Relaxed structures: In4SbAs3

In In4SbAs3, every In atom was replaced by B, Al or Ga. Each began in the structure of In4SbAs3, and the atoms and the lattice relaxed within its symmetry.

Ga4SbAs3 (P-43m), held on the lattice of In4SbAs3, relaxed in PBEsol (VASP):
{"group": "P-43m", "cell": {"a": 6.2}, "sites": [["As", "3c", 0, 0.5, 0.5], ["Ga", "4e", 0.2573, 0.2573, 0.2573], ["Sb", "1a", 0, 0, 0]]}
